Relaxed structures from a DFT study of interstitial Mg in BN (P63/mmc)

They can include metastable forms and reference structures, such as a clean host or a free molecule. Learned potentials proposed many of the starting structures, and made any amorphous part.

A periodic cell (B48MgN48, charge -2, net moment 2 μB), relaxed in r2SCAN+rVV10 with forces of up to 0.25 eV/Å left:
97
Lattice="3.7508 -6.4965 6.5286 -7.5016 0 6.5286 -5.001 -8.662 0" pbc="T T T"
N -6.271 -7.934 1.472
B -5.021 -7.211 1.505
N -5.018 -5.766 1.49
B -3.764 -9.378 1.621
N -3.766 -7.934 1.566
B -2.514 -7.215 1.624
N -2.52 -5.771 1.606
B -3.77 -5.044 1.561
B -1.266 -5.047 1.618
N -3.774 -3.599 1.579
N -1.267 -3.599 1.618
B -2.52 -2.877 1.601
B -0.015 -2.879 1.627
N -2.524 -1.432 1.565
N -0.015 -1.435 1.585
B -1.269 -0.713 1.557
B -7.714 -5.646 4.223
B -6.311 -7.908 4.547
N -7.556 -7.185 4.481
N -6.296 -5.022 4.513
B -7.515 -10.095 4.646
N -6.284 -9.357 4.59
N -5.028 -7.201 4.582
B -5.058 -5.748 4.608
B -3.749 -12.269 4.735
N -4.984 -11.554 4.685
N -3.744 -9.361 4.737
B -3.776 -7.928 4.7
B -2.515 -5.772 4.739
N -1.261 -5.075 4.739
N -3.773 -5.046 4.709
B -3.76 -3.596 4.715
N -2.523 -2.876 4.652
N -8.766 -9.372 4.764
B -8.747 -7.915 4.75
N -2.514 -7.216 4.78
B -0.017 -5.779 4.811
N 1.248 -5.061 4.812
B -6.268 -3.625 4.782
N -5.016 -2.881 4.811
N -2.498 -11.54 4.857
B -5.022 -10.076 4.903
B -2.512 -10.085 4.853
B -1.266 -7.933 4.901
N -0.006 -7.22 4.92
B -1.264 -3.612 4.916
B -5.001 -1.441 4.858
N -1.258 -9.374 4.974
B -0.01 -10.097 5.098
N -8.777 -5.039 5.193
Mg -5.327 -11.355 6.88
B -3.767 -13.701 8.046
N -3.776 -12.256 7.979
B -2.519 -11.544 8.056
B -1.277 -9.375 8.141
B -0.024 -7.203 8.131
N -10.008 -10.1 8.238
N -2.526 -10.096 8.176
N -1.274 -7.93 8.158
B -2.522 -7.206 8.216
N -7.516 -5.774 8.199
N -5.017 -5.768 8.236
N -0.021 -5.762 8.159
B -6.27 -5.047 8.193
N -6.259 -3.603 8.172
B -8.752 -9.385 8.346
N -8.763 -7.941 8.253
N -3.769 -7.934 8.283
B -7.511 -7.219 8.269
B -5.019 -7.214 8.298
N -2.515 -5.762 8.277
B -3.764 -5.044 8.291
B -5.004 -2.881 8.253
B -3.772 -9.382 8.387
N -6.26 -7.947 8.383
B -1.26 -5.035 8.376
N -3.749 -3.602 8.368
B -7.484 -11.562 8.575
N -7.506 -10.104 8.57
B -6.231 -9.393 8.58
N -6.227 -12.288 8.71
N -4.975 -10.12 8.71
B -4.768 -11.683 9.12
B -5.005 -5.775 11.449
B -7.493 -14.431 11.495
N -8.754 -13.713 11.492
N -6.256 -13.705 11.502
B -8.759 -12.264 11.517
N -3.761 -9.384 11.514
B -3.752 -7.949 11.508
N -5.004 -7.217 11.515
N -2.505 -7.216 11.465
B -6.259 -7.938 11.55
B -6.25 -12.252 11.654
N -7.523 -11.542 11.661
B -5.015 -10.119 11.664
N -6.266 -9.369 11.678

A periodic cell (B48MgN48, charge +1, net moment 1 μB), relaxed in r2SCAN+rVV10 with forces of up to 0.14 eV/Å left:
97
Lattice="3.7508 -6.4965 6.5286 -7.5016 0 6.5286 -5.001 -8.662 0" pbc="T T T"
B -3.76 -9.378 1.589
N -6.262 -7.935 1.632
N -3.762 -7.936 1.604
B -5.009 -7.214 1.627
B -2.511 -7.213 1.62
N -2.512 -5.771 1.627
B -3.759 -5.047 1.637
B -1.261 -5.049 1.607
N -3.762 -3.605 1.635
N -1.262 -3.604 1.611
B -2.513 -2.882 1.609
B -0.012 -2.883 1.581
N -2.512 -1.438 1.611
N -0.011 -1.438 1.585
B -1.263 -0.718 1.599
N -5.012 -5.771 1.656
B -3.737 -12.277 4.635
N -5.021 -11.536 4.649
B -5.023 -10.056 4.628
B -1.304 -3.613 4.624
N -2.515 -11.538 4.749
N -6.274 -9.366 4.743
N -3.77 -9.368 4.727
N -1.271 -5.042 4.721
N 1.233 -5.043 4.734
N -2.526 -2.873 4.733
B -7.533 -10.086 4.776
B -2.512 -10.088 4.773
B -3.774 -7.917 4.817
N -2.523 -7.204 4.844
B -2.53 -5.765 4.809
B -0.019 -5.774 4.756
B -3.783 -3.6 4.837
N -8.772 -9.371 4.887
N -1.273 -9.371 4.879
B -6.277 -7.915 4.865
B -1.272 -7.926 4.863
N -5.023 -7.205 4.871
N -0.019 -7.206 4.86
B -5.027 -5.759 4.914
N -3.773 -5.04 4.855
N -5.022 -2.877 4.912
B -5.023 -1.433 4.914
B -8.771 -7.925 4.959
N -7.521 -7.203 4.973
N -6.274 -5.042 4.991
B -6.275 -3.599 4.977
B -7.53 -5.758 5.067
N -8.774 -5.04 5.204
Mg -5.041 -11.524 6.73
N -10.012 -10.101 8.14
N -5.01 -5.772 8.147
B -6.261 -5.05 8.133
N -6.262 -3.605 8.123
B -5.012 -2.882 8.138
B -8.766 -9.376 8.197
B -1.257 -9.378 8.205
N -8.763 -7.936 8.172
N -6.262 -7.937 8.21
N -3.761 -7.935 8.208
N -1.26 -7.936 8.187
B -7.514 -7.212 8.176
B -5.012 -7.213 8.189
B -2.509 -7.216 8.194
B -0.011 -7.217 8.19
N -7.511 -5.771 8.15
N -2.512 -5.771 8.196
B -3.763 -5.048 8.172
N -3.76 -3.603 8.18
B -3.756 -13.72 8.253
N -6.255 -12.265 8.332
N -3.768 -12.264 8.31
B -7.521 -11.544 8.278
B -2.5 -11.544 8.268
N -7.516 -10.1 8.288
N -5.011 -10.108 8.339
N -2.508 -10.101 8.278
B -6.267 -9.371 8.293
B -3.753 -9.37 8.286
N -0.01 -5.772 8.262
B -1.266 -5.059 8.272
B -5.007 -11.55 8.858
N -8.771 -13.702 11.418
B -8.758 -12.262 11.401
N -5.021 -7.206 11.441
B -5.012 -5.77 11.372
B -7.519 -14.426 11.471
N -6.27 -13.704 11.525
N -7.519 -11.538 11.505
B -7.522 -10.094 11.484
N -6.273 -9.374 11.523
N -3.771 -9.373 11.532
B -6.269 -7.933 11.45
B -3.77 -7.931 11.479
N -2.519 -7.207 11.464
B -6.266 -12.26 11.598
B -5.021 -10.098 11.603

A periodic cell (B100MgN100, charge +2), relaxed in r2SCAN+rVV10:
201
Lattice="12.5026 0 0 6.2513 10.8276 0 0 0 13.0573" pbc="T T T"
Mg 0 0 0.006
N 6.253 0.721 1.643
N 5.003 2.886 1.629
N 7.502 2.885 1.628
B 6.253 3.607 1.627
N 3.753 5.05 1.643
N 6.253 5.05 1.628
N 8.752 5.05 1.642
N 1.244 0.715 1.736
N 3.752 0.72 1.681
N 8.753 0.72 1.682
N 11.262 0.716 1.736
B 5.008 1.446 1.651
B 7.497 1.446 1.651
B 2.523 1.454 1.707
B 9.982 1.454 1.707
N 2.502 2.885 1.682
N 10.003 2.885 1.681
B 3.759 3.61 1.651
B 8.746 3.61 1.65
B 11.246 3.618 1.724
B 13.762 3.618 1.724
N 11.252 5.051 1.669
N 13.755 5.051 1.669
B 5.003 5.766 1.651
B 7.502 5.765 1.65
B 10.001 5.771 1.659
B 12.504 5.774 1.671
B 15.006 5.771 1.659
N 5.003 7.216 1.681
N 7.503 7.216 1.681
N 10.003 7.215 1.669
N 12.504 7.216 1.657
N 15.005 7.215 1.669
B 6.253 7.913 1.706
B 8.758 7.926 1.723
B 11.255 7.937 1.671
B 13.752 7.937 1.671
B 16.249 7.926 1.724
N 6.253 9.391 1.734
N 11.254 9.383 1.669
N 13.753 9.383 1.669
B 10.016 10.105 1.724
B 12.504 10.106 1.659
B 14.991 10.105 1.724
N 12.504 2.895 1.798
N 8.761 9.377 1.797
N 16.247 9.377 1.797
B 12.504 1.481 1.88
B 7.537 10.084 1.879
B 17.471 10.084 1.88
B 1.253 0.723 4.93
B 3.753 0.721 4.924
B 6.252 0.721 4.916
B 8.75 0.721 4.923
B 11.25 0.723 4.93
N 2.5 1.443 4.918
N 5.001 1.443 4.911
N 7.502 1.443 4.911
N 10.003 1.443 4.918
N 12.503 1.443 4.913
B 2.502 2.889 4.924
B 5.002 2.887 4.912
B 7.502 2.887 4.912
B 10.002 2.889 4.924
B 12.503 2.892 4.929
N 3.751 3.609 4.911
N 6.252 3.609 4.904
N 8.752 3.609 4.911
N 11.253 3.609 4.923
N 13.753 3.609 4.923
B 3.75 5.053 4.917
B 6.252 5.052 4.912
B 8.753 5.053 4.917
B 11.253 5.054 4.923
B 13.753 5.054 4.923
N 5.001 5.774 4.911
N 7.502 5.774 4.911
N 10.003 5.774 4.916
N 12.503 5.775 4.917
N 15.003 5.774 4.916
B 5 7.216 4.923
B 7.503 7.216 4.923
B 10.004 7.217 4.923
B 12.503 7.218 4.92
B 15.002 7.217 4.923
N 6.252 7.94 4.918
N 8.752 7.94 4.923
N 11.253 7.94 4.917
N 13.753 7.94 4.917
N 16.253 7.94 4.923
B 6.252 9.381 4.93
B 8.756 9.381 4.929
B 11.254 9.382 4.923
B 13.752 9.382 4.923
B 16.25 9.381 4.929
N 7.502 10.105 4.913
N 10.003 10.105 4.923
N 12.503 10.105 4.916
N 15.003 10.105 4.923
N 17.504 10.105 4.913
N 3.751 0.723 8.144
N 8.751 0.723 8.144
B 2.504 1.446 8.138
B 5.002 1.445 8.144
B 7.5 1.445 8.144
B 9.998 1.446 8.138
B 12.502 1.447 8.137
N 2.501 2.888 8.144
N 5.001 2.888 8.15
N 7.501 2.888 8.15
N 10.001 2.888 8.144
N 12.502 2.887 8.148
B 3.752 3.61 8.144
B 6.251 3.61 8.147
B 8.75 3.61 8.144
B 11.251 3.611 8.143
B 13.754 3.611 8.143
N 6.251 5.053 8.15
B 5.001 5.773 8.144
B 7.501 5.773 8.144
N 5.001 7.218 8.144
N 7.501 7.218 8.144
B 6.251 7.936 8.138
B 8.752 7.939 8.143
B 16.252 7.939 8.143
N 8.751 9.384 8.148
N 16.253 9.384 8.148
B 7.504 10.105 8.137
B 10.004 10.106 8.143
B 15.001 10.106 8.143
B 17.501 10.105 8.136
N 1.25 0.722 8.154
N 6.251 0.723 8.151
N 11.252 0.722 8.154
N 3.751 5.053 8.151
N 8.751 5.053 8.151
N 11.252 5.053 8.155
N 13.753 5.053 8.155
B 10.001 5.775 8.15
B 12.502 5.776 8.155
B 15.003 5.775 8.15
N 10.002 7.219 8.155
N 12.502 7.219 8.162
N 15.003 7.219 8.155
B 11.252 7.94 8.155
B 13.752 7.94 8.155
N 6.251 9.384 8.153
N 11.252 9.385 8.155
N 13.753 9.385 8.155
B 12.502 10.107 8.15
B 1.283 0.743 11.19
B 11.217 0.743 11.191
B 6.25 9.347 11.19
B 3.763 0.723 11.345
B 8.738 0.723 11.346
N 12.501 1.436 11.335
N 2.507 1.45 11.271
N 9.993 1.45 11.273
B 2.505 2.901 11.345
B 9.995 2.901 11.346
B 4.992 7.21 11.345
B 7.508 7.21 11.345
N 6.25 7.933 11.271
N 7.492 10.112 11.334
N 17.51 10.112 11.334
B 6.25 0.722 11.41
N 5.001 1.445 11.4
N 7.5 1.445 11.4
B 5.001 2.89 11.398
B 7.499 2.89 11.398
B 12.501 2.914 11.363
N 3.749 3.612 11.4
N 6.25 3.611 11.412
N 8.751 3.612 11.4
N 11.251 3.611 11.388
N 13.751 3.611 11.388
B 3.748 5.056 11.41
B 6.25 5.053 11.397
B 8.753 5.056 11.41
B 11.252 5.062 11.418
B 13.751 5.062 11.418
N 4.999 5.776 11.4
N 7.502 5.776 11.399
N 10.002 5.777 11.426
N 12.501 5.777 11.44
N 15.001 5.777 11.426
B 10.008 7.218 11.418
B 12.501 7.22 11.441
B 14.995 7.218 11.418
N 8.751 7.942 11.388
N 11.252 7.942 11.44
N 13.751 7.942 11.44
N 16.252 7.942 11.388
B 8.772 9.373 11.362
B 11.257 9.382 11.418
B 13.746 9.381 11.418
B 16.231 9.373 11.362
N 10.001 10.107 11.387
N 12.501 10.107 11.426
N 15.002 10.107 11.388

A periodic cell (B100MgN100, net moment 2 μB), relaxed in r2SCAN+rVV10:
201
Lattice="12.5026 0 0 6.2513 10.8276 0 0 0 13.0573" pbc="T T T"
N 1.25 0.723 1.625
N 3.75 0.723 1.626
N 6.25 0.724 1.625
N 8.751 0.725 1.621
N 11.252 0.723 1.621
B 2.5 1.444 1.625
B 5.001 1.445 1.625
B 7.5 1.445 1.623
B 10 1.445 1.621
B 12.501 1.444 1.622
N 2.5 2.889 1.622
N 5 2.889 1.623
N 7.501 2.89 1.621
N 10.001 2.889 1.618
N 12.502 2.889 1.618
B 3.751 3.61 1.619
B 6.251 3.611 1.622
B 8.75 3.611 1.62
B 11.251 3.61 1.617
B 13.752 3.61 1.616
N 3.751 5.054 1.618
N 6.251 5.054 1.621
N 8.751 5.055 1.619
N 11.251 5.054 1.615
N 13.752 5.054 1.615
B 5.001 5.776 1.618
B 7.5 5.776 1.621
B 10 5.776 1.617
B 12.501 5.776 1.617
B 15.003 5.776 1.62
N 5.001 7.219 1.618
N 7.501 7.22 1.621
N 10 7.22 1.62
N 12.5 7.22 1.631
N 15.004 7.219 1.631
B 6.251 7.942 1.62
B 8.751 7.942 1.621
B 11.25 7.942 1.624
B 13.752 7.944 1.625
B 16.253 7.942 1.619
N 6.251 9.385 1.621
N 8.751 9.385 1.625
N 11.251 9.385 1.625
N 13.752 9.386 1.636
N 16.253 9.385 1.619
B 7.501 10.107 1.625
B 10.002 10.107 1.625
B 12.503 10.107 1.637
B 15.001 10.107 1.635
B 17.502 10.107 1.62
B 12.497 7.191 4.633
B 15.026 7.191 4.634
N 13.761 7.903 4.646
B 13.762 5.034 4.744
N 12.508 5.754 4.711
N 15.015 5.754 4.715
B 11.259 9.395 4.747
B 16.264 9.395 4.737
N 12.49 10.119 4.71
N 15.034 10.12 4.695
B 6.253 0.72 4.794
B 8.768 0.72 4.779
B 11.263 0.72 4.846
N 7.511 1.441 4.837
N 10.017 1.445 4.832
N 13.762 3.599 4.838
B 3.765 5.04 4.814
B 11.255 5.04 4.805
N 5.009 5.77 4.848
N 10.011 5.77 4.84
B 5.01 7.214 4.828
B 10.01 7.214 4.824
N 11.264 7.935 4.75
N 16.259 7.936 4.752
N 10.005 10.103 4.833
N 17.518 10.104 4.819
B 1.259 0.717 4.891
B 3.759 0.719 4.865
N 2.508 1.439 4.895
N 5.005 1.444 4.86
N 12.513 1.439 4.882
B 2.51 2.88 4.87
B 5.01 2.883 4.88
B 7.51 2.879 4.877
B 10.01 2.883 4.862
B 12.511 2.88 4.86
N 3.759 3.603 4.871
N 6.26 3.606 4.891
N 8.76 3.606 4.879
N 11.261 3.603 4.856
B 6.261 5.047 4.881
B 8.759 5.047 4.875
N 7.509 5.771 4.887
B 7.51 7.214 4.881
N 6.258 7.935 4.872
N 8.761 7.935 4.869
B 6.261 9.381 4.864
B 8.76 9.38 4.867
B 13.764 9.404 4.884
N 7.51 10.101 4.892
Mg 13.764 8.138 6.766
B 11.249 3.607 8.149
N 6.249 5.054 8.145
N 8.75 5.054 8.139
N 11.25 5.054 8.147
B 7.499 5.776 8.143
B 9.999 5.775 8.15
N 7.499 7.22 8.149
N 1.248 0.723 8.165
N 3.75 0.722 8.198
N 11.249 0.722 8.202
B 2.499 1.443 8.167
B 5 1.443 8.209
B 9.998 1.443 8.211
B 12.5 1.443 8.168
N 2.499 2.888 8.159
N 5 2.887 8.16
N 7.5 2.888 8.178
N 9.999 2.887 8.159
N 12.5 2.888 8.156
B 3.749 3.607 8.153
B 6.25 3.609 8.158
B 8.749 3.609 8.156
B 13.751 3.608 8.174
N 3.749 5.054 8.159
N 13.751 5.053 8.22
B 5 5.775 8.162
B 12.496 5.772 8.214
B 15.005 5.772 8.225
N 4.999 7.22 8.19
N 10 7.22 8.172
B 6.25 7.943 8.173
B 8.748 7.943 8.164
N 6.248 9.386 8.183
N 8.751 9.385 8.175
B 7.499 10.107 8.169
B 10.001 10.107 8.229
B 17.501 10.107 8.239
N 6.25 0.723 8.289
N 8.749 0.722 8.291
B 7.499 1.446 8.253
N 12.506 7.224 8.279
N 14.995 7.224 8.298
B 11.242 7.94 8.271
B 16.259 7.94 8.29
N 11.25 9.385 8.329
N 16.251 9.386 8.342
B 12.503 10.113 8.414
B 14.997 10.114 8.419
N 13.75 9.387 8.566
B 13.746 7.891 8.906
B 1.257 0.717 11.439
N 2.508 1.439 11.436
N 12.51 1.439 11.441
B 2.507 2.883 11.436
B 5.008 2.883 11.435
B 7.509 2.882 11.446
B 10.01 2.883 11.443
B 12.51 2.883 11.441
N 3.757 3.606 11.427
N 6.259 3.604 11.427
N 8.76 3.604 11.433
N 11.261 3.606 11.438
N 13.76 3.606 11.445
B 6.259 5.048 11.424
B 8.76 5.048 11.428
N 5.008 5.771 11.438
N 7.509 5.77 11.419
N 10.011 5.771 11.443
B 7.509 7.214 11.427
N 6.258 7.935 11.438
N 8.761 7.935 11.435
B 8.76 9.379 11.447
N 7.509 10.1 11.439
B 3.758 0.717 11.455
B 6.259 0.716 11.504
B 8.759 0.716 11.509
B 11.259 0.717 11.462
N 5.008 1.439 11.458
N 7.509 1.439 11.487
N 10.009 1.439 11.465
B 3.756 5.051 11.454
B 11.263 5.051 11.461
B 13.76 5.05 11.49
N 12.512 5.773 11.51
N 15.009 5.774 11.508
B 5.005 7.215 11.464
B 10.013 7.215 11.462
N 11.263 7.935 11.523
N 16.258 7.936 11.527
B 6.258 9.379 11.451
B 11.261 9.379 11.527
B 16.26 9.38 11.531
N 10.01 10.101 11.471
N 17.51 10.101 11.478
B 12.518 7.218 11.595
B 15.004 7.218 11.599
B 13.76 9.377 11.647
N 12.51 10.101 11.57
N 15.01 10.101 11.572
N 13.761 7.938 11.763

A periodic cell (B100MgN100, charge -2), relaxed in r2SCAN+rVV10 with forces of up to 0.12 eV/Å left:
201
Lattice="12.5026 0 0 6.2513 10.8276 0 0 0 13.0573" pbc="T T T"
N 10.001 7.219 1.548
N 11.252 9.385 1.548
N 1.25 0.724 1.631
N 3.75 0.721 1.587
N 6.25 0.723 1.595
N 8.75 0.723 1.628
N 11.25 0.722 1.644
B 2.496 1.442 1.628
B 4.995 1.442 1.596
B 7.499 1.444 1.616
B 10.004 1.444 1.638
N 2.499 2.89 1.621
N 5 2.888 1.612
N 7.5 2.889 1.619
N 10.001 2.889 1.627
N 12.502 2.892 1.634
B 3.747 3.608 1.617
B 6.248 3.61 1.614
B 8.751 3.61 1.613
B 11.254 3.609 1.622
B 13.752 3.609 1.622
N 3.749 5.054 1.615
N 6.251 5.054 1.609
N 8.751 5.054 1.593
N 11.251 5.054 1.593
N 13.751 5.056 1.606
B 4.999 5.776 1.611
B 7.501 5.779 1.588
B 10.001 5.778 1.573
B 12.501 5.776 1.588
B 15.001 5.775 1.61
N 4.999 7.219 1.613
N 7.501 7.22 1.576
N 12.501 7.22 1.57
N 15.001 7.219 1.608
B 6.251 7.944 1.601
B 8.751 7.946 1.555
B 11.249 7.943 1.55
B 13.75 7.941 1.591
B 16.251 7.941 1.617
N 6.247 9.384 1.616
N 8.753 9.384 1.579
N 13.751 9.385 1.596
N 16.25 9.383 1.632
B 7.503 10.109 1.598
B 9.997 10.106 1.56
B 12.499 10.106 1.577
B 15.002 10.106 1.621
B 17.504 10.107 1.628
B 12.506 1.444 1.665
N 12.48 1.467 4.612
B 6.263 9.372 4.619
B 8.746 9.375 4.641
N 7.503 10.07 4.622
B 3.736 0.74 4.744
B 11.266 0.745 4.691
N 2.515 1.458 4.736
B 12.496 2.878 4.708
B 7.506 7.21 4.748
N 6.252 7.924 4.711
N 8.756 7.924 4.701
N 10.001 10.106 4.744
N 17.514 10.108 4.744
B 6.25 0.725 4.846
B 8.756 0.726 4.846
N 5.008 1.447 4.799
N 9.997 1.448 4.78
B 2.506 2.873 4.768
B 5.002 2.888 4.835
B 10.004 2.89 4.811
N 3.758 3.615 4.811
N 11.247 3.619 4.775
N 13.752 3.613 4.8
B 13.755 5.043 4.84
B 8.754 5.052 4.848
B 11.254 5.053 4.817
N 7.503 5.77 4.839
N 10.002 5.774 4.826
N 12.505 5.778 4.831
B 5.005 7.215 4.811
B 10.003 7.216 4.779
B 12.503 7.22 4.837
N 11.253 7.942 4.799
N 16.258 7.942 4.844
B 11.245 9.39 4.801
B 16.267 9.39 4.824
N 12.504 10.107 4.844
N 7.503 1.445 4.879
B 7.504 2.888 4.881
N 6.255 3.61 4.883
N 8.751 3.611 4.87
B 3.753 5.05 4.851
B 6.254 5.051 4.865
N 5.004 5.774 4.862
N 15.006 5.777 4.86
B 15.007 7.219 4.862
N 13.756 7.942 4.862
B 13.755 9.388 4.862
N 15.009 10.107 4.859
B 1.225 0.738 5.098
Mg 7.294 10.467 6.984
N 10 7.212 7.973
N 12.5 7.218 8.044
B 8.755 7.947 8.049
B 11.248 7.942 7.991
N 8.755 9.391 8.035
N 11.261 9.389 7.984
N 6.248 0.727 8.112
N 8.746 5.049 8.104
N 11.249 5.041 8.138
B 7.495 5.78 8.129
B 9.999 5.769 8.065
B 12.495 5.772 8.123
B 13.748 7.945 8.11
N 13.761 9.391 8.124
B 10.007 10.106 8.075
B 12.506 10.111 8.072
N 3.743 0.723 8.222
B 4.987 1.445 8.159
B 7.501 1.445 8.178
N 4.99 2.892 8.171
N 7.496 2.889 8.167
B 3.735 3.609 8.209
B 6.24 3.612 8.151
B 8.751 3.606 8.18
N 3.74 5.058 8.169
N 6.242 5.057 8.15
N 13.744 5.051 8.191
B 4.992 5.782 8.178
B 14.992 5.778 8.169
N 7.499 7.221 8.162
N 14.999 7.225 8.163
N 8.758 0.725 8.272
N 2.494 2.887 8.332
N 10.003 2.881 8.29
B 11.259 3.596 8.293
B 13.746 3.605 8.329
N 5 7.225 8.256
B 16.253 7.947 8.265
B 15.015 10.108 8.255
B 10.016 1.437 8.396
B 6.258 7.945 8.369
N 16.269 9.388 8.362
B 2.493 1.438 8.46
N 12.507 2.875 8.451
N 11.262 0.719 8.619
B 17.532 10.091 8.585
B 12.543 1.427 8.67
N 6.292 9.365 8.652
N 1.301 0.708 8.857
B 7.751 9.951 9.175
B 8.553 9.493 10.797
N 8.72 7.954 11.088
N 9.973 10.135 11.075
B 9.964 7.255 11.189
N 11.244 7.952 11.174
B 11.204 9.41 11.182
N 10.003 5.792 11.338
B 7.52 7.239 11.343
B 12.489 7.235 11.304
N 12.492 10.109 11.331
B 3.745 0.705 11.355
B 6.253 0.721 11.395
N 5.007 1.444 11.423
B 8.761 5.063 11.397
B 11.251 5.069 11.408
N 7.51 5.779 11.418
N 12.507 5.785 11.383
N 15.013 5.777 11.439
B 15.007 7.223 11.436
N 13.754 7.944 11.37
B 13.742 9.389 11.393
B 8.759 0.723 11.509
N 7.51 1.444 11.452
B 2.51 2.878 11.532
B 5.012 2.882 11.461
B 7.514 2.888 11.456
B 10.012 2.893 11.52
N 3.763 3.61 11.476
N 6.264 3.609 11.456
N 8.763 3.614 11.456
N 11.257 3.624 11.517
N 13.762 3.617 11.542
B 3.765 5.053 11.459
B 6.268 5.056 11.452
B 13.758 5.058 11.453
N 5.013 5.778 11.457
B 5.019 7.228 11.496
N 6.258 7.95 11.51
N 16.257 7.942 11.506
N 14.999 10.106 11.492
N 2.507 1.445 11.556
N 10.004 1.45 11.583
B 12.508 2.896 11.596
B 16.254 9.388 11.563
B 1.247 0.713 11.693
B 11.257 0.729 11.674
N 12.498 1.463 11.716
B 6.263 9.404 11.677
N 7.484 10.121 11.743
N 17.491 10.111 11.689

A periodic cell (B100MgN100, charge -1, net moment 1 μB), relaxed in r2SCAN+rVV10:
201
Lattice="12.5026 0 0 6.2513 10.8276 0 0 0 13.0573" pbc="T T T"
N 3.748 0.719 1.597
N 6.248 0.719 1.594
N 8.749 0.719 1.634
B 2.497 1.44 1.629
B 4.996 1.44 1.593
B 7.498 1.44 1.611
B 10 1.441 1.646
N 2.498 2.886 1.634
N 4.998 2.885 1.61
N 7.499 2.885 1.614
N 10 2.885 1.636
B 3.747 3.606 1.619
B 6.248 3.606 1.607
B 8.749 3.607 1.612
B 11.251 3.607 1.631
B 13.751 3.606 1.636
N 3.748 5.051 1.624
N 6.249 5.051 1.608
N 8.749 5.051 1.595
N 11.25 5.051 1.605
N 13.75 5.052 1.625
B 4.998 5.772 1.614
B 7.499 5.774 1.589
B 9.999 5.774 1.579
B 12.5 5.773 1.602
B 15 5.772 1.621
N 4.998 7.216 1.627
N 7.499 7.216 1.59
N 9.999 7.216 1.561
N 12.5 7.216 1.586
N 15 7.216 1.623
B 6.25 7.939 1.614
B 8.749 7.941 1.572
B 11.248 7.939 1.561
B 13.749 7.938 1.601
B 16.25 7.938 1.631
N 6.248 9.381 1.65
N 8.751 9.381 1.608
N 11.25 9.381 1.564
N 13.75 9.381 1.604
B 7.502 10.104 1.609
B 9.997 10.103 1.576
B 12.498 10.102 1.581
B 14.999 10.103 1.629
N 1.248 0.72 1.651
N 11.249 0.719 1.667
B 12.503 1.441 1.665
N 12.501 2.887 1.653
N 16.249 9.381 1.651
B 17.502 10.103 1.651
N 12.486 1.463 4.746
N 8.759 7.93 4.738
B 6.249 9.366 4.707
B 8.767 9.37 4.717
B 3.754 0.735 4.782
B 11.256 0.741 4.777
N 5.011 1.447 4.824
N 10.001 1.448 4.828
N 2.522 1.458 4.79
B 2.511 2.887 4.83
B 10.006 2.892 4.843
B 12.5 2.891 4.801
N 11.251 3.617 4.829
B 8.758 5.053 4.848
B 11.257 5.056 4.846
N 7.507 5.772 4.838
N 10.007 5.775 4.832
B 5.003 7.213 4.841
B 7.509 7.209 4.771
B 10.011 7.215 4.794
N 6.254 7.928 4.758
N 11.258 7.941 4.813
B 11.257 9.387 4.809
N 7.504 10.078 4.77
N 10.007 10.107 4.768
N 12.509 10.107 4.845
N 17.514 10.108 4.824
B 6.256 0.725 4.851
B 8.756 0.725 4.866
N 7.507 1.445 4.879
B 5.007 2.89 4.858
B 7.507 2.889 4.879
N 3.76 3.615 4.858
N 6.258 3.611 4.882
N 8.755 3.611 4.871
N 13.757 3.612 4.859
B 3.756 5.053 4.884
B 6.257 5.052 4.868
B 13.758 5.05 4.88
N 5.007 5.774 4.878
N 12.507 5.777 4.865
N 15.008 5.777 4.897
B 12.508 7.22 4.857
B 15.008 7.219 4.892
N 13.759 7.942 4.882
N 16.26 7.942 4.878
B 13.758 9.386 4.874
B 16.259 9.386 4.866
N 15.01 10.107 4.883
B 1.25 0.749 4.991
Mg 7.282 10.367 6.944
N 10.001 7.21 7.971
B 8.757 7.938 8.031
B 11.249 7.941 7.997
N 8.756 9.387 7.99
N 11.26 9.388 7.98
N 6.249 0.728 8.104
B 4.992 1.447 8.143
B 6.241 3.613 8.149
N 8.745 5.05 8.097
N 11.248 5.042 8.135
N 6.241 5.057 8.145
B 7.494 5.777 8.121
B 9.998 5.767 8.067
B 12.494 5.774 8.13
N 7.498 7.22 8.139
N 12.498 7.219 8.058
B 13.747 7.945 8.123
N 13.758 9.39 8.129
B 10.011 10.105 8.052
B 12.506 10.112 8.072
N 3.745 0.724 8.183
B 7.5 1.446 8.17
N 4.991 2.893 8.161
N 7.495 2.89 8.157
B 3.738 3.612 8.202
B 8.748 3.607 8.171
N 3.739 5.058 8.173
N 13.743 5.052 8.194
B 4.991 5.779 8.179
B 14.991 5.779 8.179
N 4.998 7.222 8.249
N 14.997 7.225 8.176
B 15.01 10.108 8.249
N 8.756 0.725 8.254
N 2.495 2.888 8.306
N 10.001 2.882 8.265
B 11.255 3.598 8.271
B 13.746 3.608 8.311
B 6.254 7.938 8.34
B 16.25 7.944 8.267
N 16.265 9.387 8.348
B 2.503 1.443 8.419
B 10.01 1.439 8.361
N 12.505 2.875 8.405
N 11.262 0.716 8.549
B 17.526 10.089 8.544
B 12.534 1.431 8.608
N 6.293 9.367 8.585
N 1.294 0.703 8.726
B 7.752 9.954 9.121
B 8.555 9.491 10.769
N 9.972 10.133 11.042
N 8.719 7.952 11.05
B 9.963 7.252 11.168
N 11.243 7.949 11.162
B 11.203 9.407 11.163
B 3.746 0.703 11.325
N 10.001 5.79 11.321
B 7.518 7.235 11.315
B 12.488 7.23 11.3
N 12.49 10.105 11.317
B 6.253 0.717 11.378
N 5.006 1.44 11.402
N 7.51 1.44 11.436
B 5.011 2.878 11.446
B 7.513 2.885 11.441
N 6.263 3.606 11.443
N 8.762 3.61 11.438
B 6.267 5.053 11.438
B 8.761 5.059 11.379
B 11.249 5.068 11.395
N 7.51 5.776 11.394
N 12.505 5.781 11.38
N 15.011 5.774 11.441
B 15.005 7.22 11.438
N 13.751 7.941 11.37
B 13.741 9.386 11.387
B 8.758 0.719 11.495
N 2.503 1.441 11.515
B 2.509 2.876 11.512
B 10.012 2.89 11.501
N 3.762 3.606 11.466
N 11.256 3.621 11.499
N 13.76 3.613 11.53
B 3.763 5.05 11.456
B 13.757 5.056 11.45
N 5.012 5.773 11.451
B 5.017 7.223 11.486
N 6.257 7.947 11.485
N 16.257 7.938 11.505
N 14.998 10.103 11.485
N 10.005 1.446 11.561
B 12.506 2.894 11.578
B 16.253 9.384 11.557
B 1.248 0.709 11.67
B 11.256 0.725 11.655
N 12.499 1.458 11.691
B 6.264 9.399 11.657
N 7.487 10.117 11.717
N 17.493 10.107 11.674
